Relaxed structures: NbIr

In NbIr, a fraction x of the Nb atoms was replaced by V. Every composition used one cell of 8 atoms with 4 of these sites, and the atoms and the lattice relaxed.

Nb3VIr4 (I4/mmm), relaxed in PBEsol (GPAW):
{"group": "I4/mmm", "cell": {"a": 5.618, "c": 7.625}, "sites": [["Ir", "8f", 0.25, 0.25, 0.25], ["Nb", "2b", 0, 0, 0.5], ["Nb", "4c", 0, 0.5, 0], ["V", "2a", 0, 0, 0]]}

NbVIr2 (P4/mmm), relaxed in r2SCAN (VASP):
{"group": "P4/mmm", "cell": {"a": 3.962, "c": 3.776}, "sites": [["Ir", "2e", 0, 0.5, 0.5], ["Nb", "1c", 0.5, 0.5, 0], ["V", "1a", 0, 0, 0]]}

NbVIr2 (P4/mmm), relaxed in PBEsol (GPAW):
{"group": "P4/mmm", "cell": {"a": 3.924, "c": 3.774}, "sites": [["Ir", "2e", 0, 0.5, 0.5], ["Nb", "1c", 0.5, 0.5, 0], ["V", "1a", 0, 0, 0]]}

NbV3Ir4 (I4/mmm), unstable to distortion according to a learned potential, relaxed in PBEsol (GPAW):
{"group": "I4/mmm", "cell": {"a": 5.495, "c": 7.436}, "sites": [["Ir", "8f", 0.25, 0.25, 0.25], ["Nb", "2a", 0, 0, 0], ["V", "2b", 0, 0, 0.5], ["V", "4c", 0, 0.5, 0]]}
